Relaxed structures: Hf4NbS8Te2

A uniaxial stress strained Hf4NbS8Te2 along [11-20]. Positive strain is tensile. The atoms and the rest of the lattice relaxed, so that the only stress is the imposed one.

Hf4NbS8Te2 (P3m1), relaxed in r2SCAN+rVV10:
{"group": "P3m1", "cell": {"a": 3.637, "c": 30.545}, "sites": [["Hf", "1a", 0, 0, 0.2076], ["Hf", "1a", 0, 0, 0.3998], ["Hf", "1a", 0, 0, 0.5919], ["Hf", "1a", 0, 0, 0.8083], ["Nb", "1a", 0, 0, 0.9929], ["S", "1b", "1/3", "2/3", 0.2545], ["S", "1b", "1/3", "2/3", 0.4468], ["S", "1b", "1/3", "2/3", 0.6392], ["S", "1b", "1/3", "2/3", 0.853], ["S", "1c", "2/3", "1/3", 0.1603], ["S", "1c", "2/3", "1/3", 0.3528], ["S", "1c", "2/3", "1/3", 0.545], ["S", "1c", "2/3", "1/3", 0.9486], ["Te", "1b", "1/3", "2/3", 0.0548], ["Te", "1c", "2/3", "1/3", 0.7445]]}

Hf4NbS8Te2 (P3m1), -1% uniaxial strain along [11-20], relaxed in r2SCAN+rVV10:
{"group": "Cm", "cell": {"a": 6.311, "b": 3.6, "c": 30.603, "beta": 90.23}, "sites": [["Hf", "2a", 0.0001, 0, 0.6003], ["Hf", "2a", 0.0003, 0, 0.7923], ["Hf", "2a", 0.4992, 0.5, 0.1916], ["Hf", "2a", 0.4998, 0.5, 0.4081], ["Nb", "2a", 0.0005, 0, 0.007], ["S", "2a", 0.1664, 0.5, 0.3607], ["S", "2a", 0.1664, 0.5, 0.1468], ["S", "2a", 0.1668, 0.5, 0.5531], ["S", "2a", 0.167, 0.5, 0.7454], ["S", "2a", 0.3331, 0, 0.4551], ["S", "2a", 0.3332, 0, 0.0514], ["S", "2a", 0.3335, 0, 0.6474], ["S", "2a", 0.3337, 0, 0.8398], ["Te", "2a", 0.1669, 0.5, 0.9451], ["Te", "2a", 0.3329, 0, 0.2556]]}

Hf4NbS8Te2 (P3m1), -1% uniaxial strain along [11-20], relaxed in rVV10:
{"group": "Cm", "cell": {"a": 6.373, "b": 3.636, "c": 30.536, "beta": 90.23}, "sites": [["Hf", "2a", 0.0001, 0, 0.792], ["Hf", "2a", 0.0002, 0, 0.4086], ["Hf", "2a", 0.0003, 0, 0.6003], ["Hf", "2a", 0.4991, 0.5, 0.1914], ["Nb", "2a", 0.4999, 0.5, 0.007], ["S", "2a", 0.1665, 0.5, 0.146], ["S", "2a", 0.1667, 0.5, 0.3604], ["S", "2a", 0.1669, 0.5, 0.7444], ["S", "2a", 0.1669, 0.5, 0.5525], ["S", "2a", 0.3327, 0, 0.0519], ["S", "2a", 0.3335, 0, 0.4563], ["S", "2a", 0.3336, 0, 0.8403], ["S", "2a", 0.3337, 0, 0.6482], ["Te", "2a", 0.1664, 0.5, 0.9436], ["Te", "2a", 0.3332, 0, 0.257]]}

Hf4NbS8Te2 (P3m1), +1% uniaxial strain along [11-20], relaxed in r2SCAN+rVV10:
{"group": "Cm", "cell": {"a": 6.288, "b": 3.673, "c": 30.484, "beta": 90.24}, "sites": [["Hf", "2a", 0.0001, 0, 0.6002], ["Hf", "2a", 0.0004, 0, 0.7924], ["Hf", "2a", 0.4991, 0.5, 0.1917], ["Hf", "2a", 0.4998, 0.5, 0.4081], ["Nb", "2a", 0.0008, 0, 0.0071], ["S", "2a", 0.1665, 0.5, 0.4548], ["S", "2a", 0.1666, 0.5, 0.0512], ["S", "2a", 0.1668, 0.5, 0.6471], ["S", "2a", 0.1672, 0.5, 0.8396], ["S", "2a", 0.3329, 0, 0.1472], ["S", "2a", 0.333, 0, 0.3609], ["S", "2a", 0.3333, 0, 0.5534], ["S", "2a", 0.3337, 0, 0.7456], ["Te", "2a", 0.1662, 0.5, 0.2553], ["Te", "2a", 0.3336, 0, 0.9453]]}

Hf4NbS8Te2 (P3m1), +1% uniaxial strain along [11-20], relaxed in rVV10:
{"group": "Cm", "cell": {"a": 6.348, "b": 3.709, "c": 30.404, "beta": 90.24}, "sites": [["Hf", "2a", 0.0003, 0, 0.792], ["Hf", "2a", 0.4992, 0.5, 0.1914], ["Hf", "2a", 0.4996, 0.5, 0.4086], ["Hf", "2a", 0.5, 0.5, 0.6003], ["Nb", "2a", 0.0008, 0, 0.0071], ["S", "2a", 0.1663, 0.5, 0.456], ["S", "2a", 0.1667, 0.5, 0.6479], ["S", "2a", 0.1668, 0.5, 0.0517], ["S", "2a", 0.1672, 0.5, 0.8401], ["S", "2a", 0.3328, 0, 0.3606], ["S", "2a", 0.3331, 0, 0.1463], ["S", "2a", 0.3332, 0, 0.5527], ["S", "2a", 0.3337, 0, 0.7446], ["Te", "2a", 0.1664, 0.5, 0.2568], ["Te", "2a", 0.3338, 0, 0.9438]]}

Hf4NbS8Te2 (P3m1), +2% uniaxial strain along [11-20], relaxed in r2SCAN+rVV10:
{"group": "Cm", "cell": {"a": 6.276, "b": 3.71, "c": 30.422, "beta": 90.48}, "sites": [["Hf", "2a", 0.0001, 0, 0.6002], ["Hf", "2a", 0.0006, 0, 0.7924], ["Hf", "2a", 0.4981, 0.5, 0.1916], ["Hf", "2a", 0.4997, 0.5, 0.4081], ["Nb", "2a", 0.0016, 0, 0.0072], ["S", "2a", 0.1665, 0.5, 0.4547], ["S", "2a", 0.1666, 0.5, 0.0511], ["S", "2a", 0.167, 0.5, 0.647], ["S", "2a", 0.1676, 0.5, 0.8394], ["S", "2a", 0.3325, 0, 0.1474], ["S", "2a", 0.3327, 0, 0.3611], ["S", "2a", 0.3332, 0, 0.5535], ["S", "2a", 0.3339, 0, 0.7457], ["Te", "2a", 0.1661, 0.5, 0.2552], ["Te", "2a", 0.3338, 0, 0.9454]]}

Hf4NbS8Te2 (P3m1), +2% uniaxial strain along [11-20], relaxed in rVV10:
{"group": "Cm", "cell": {"a": 6.336, "b": 3.746, "c": 30.335, "beta": 90.49}, "sites": [["Hf", "2a", 0.0004, 0, 0.792], ["Hf", "2a", 0.4986, 0.5, 0.1914], ["Hf", "2a", 0.4995, 0.5, 0.4085], ["Hf", "2a", 0.4998, 0.5, 0.6003], ["Nb", "2a", 0.0015, 0, 0.0072], ["S", "2a", 0.1662, 0.5, 0.4559], ["S", "2a", 0.1667, 0.5, 0.6478], ["S", "2a", 0.1668, 0.5, 0.0516], ["S", "2a", 0.1676, 0.5, 0.84], ["S", "2a", 0.3324, 0, 0.3607], ["S", "2a", 0.3329, 0, 0.5529], ["S", "2a", 0.333, 0, 0.1465], ["S", "2a", 0.3338, 0, 0.7448], ["Te", "2a", 0.1665, 0.5, 0.2567], ["Te", "2a", 0.334, 0, 0.9439]]}

Hf4NbS8Te2 (P3m1), +2% uniaxial strain along [11-20], other dimensions held, relaxed in r2SCAN+rVV10:
{"group": "Cm", "cell": {"a": 6.299, "b": 3.71, "c": 30.545, "beta": 90.0}, "sites": [["Hf", "2a", 0.0008, 0, 0.2076], ["Hf", "2a", 0.4991, 0.5, 0.8084], ["Hf", "2a", 0.4993, 0.5, 0.592], ["Hf", "2a", 0.4998, 0.5, 0.3997], ["Nb", "2a", 0.0014, 0, 0.9928], ["S", "2a", 0.1645, 0.5, 0.5456], ["S", "2a", 0.1649, 0.5, 0.9491], ["S", "2a", 0.1651, 0.5, 0.3532], ["S", "2a", 0.1663, 0.5, 0.1608], ["S", "2a", 0.3338, 0, 0.6387], ["S", "2a", 0.3344, 0, 0.4462], ["S", "2a", 0.3347, 0, 0.8524], ["S", "2a", 0.3356, 0, 0.2539], ["Te", "2a", 0.1648, 0.5, 0.7452], ["Te", "2a", 0.3355, 0, 0.0543]]}

Hf4NbS8Te2 (P3m1), +2% uniaxial strain along [11-20], other dimensions held, relaxed in rVV10:
{"group": "Cm", "cell": {"a": 6.361, "b": 3.746, "c": 30.467, "beta": 90.0}, "sites": [["Hf", "2a", 0.0008, 0, 0.2079], ["Hf", "2a", 0.499, 0.5, 0.8086], ["Hf", "2a", 0.4994, 0.5, 0.5915], ["Hf", "2a", 0.4999, 0.5, 0.3997], ["Nb", "2a", 0.0009, 0, 0.9928], ["S", "2a", 0.1646, 0.5, 0.5445], ["S", "2a", 0.1649, 0.5, 0.9486], ["S", "2a", 0.1653, 0.5, 0.3525], ["S", "2a", 0.1663, 0.5, 0.1603], ["S", "2a", 0.3339, 0, 0.6391], ["S", "2a", 0.3345, 0, 0.4469], ["S", "2a", 0.3348, 0, 0.8532], ["S", "2a", 0.3356, 0, 0.2549], ["Te", "2a", 0.1648, 0.5, 0.7437], ["Te", "2a", 0.3354, 0, 0.0558]]}
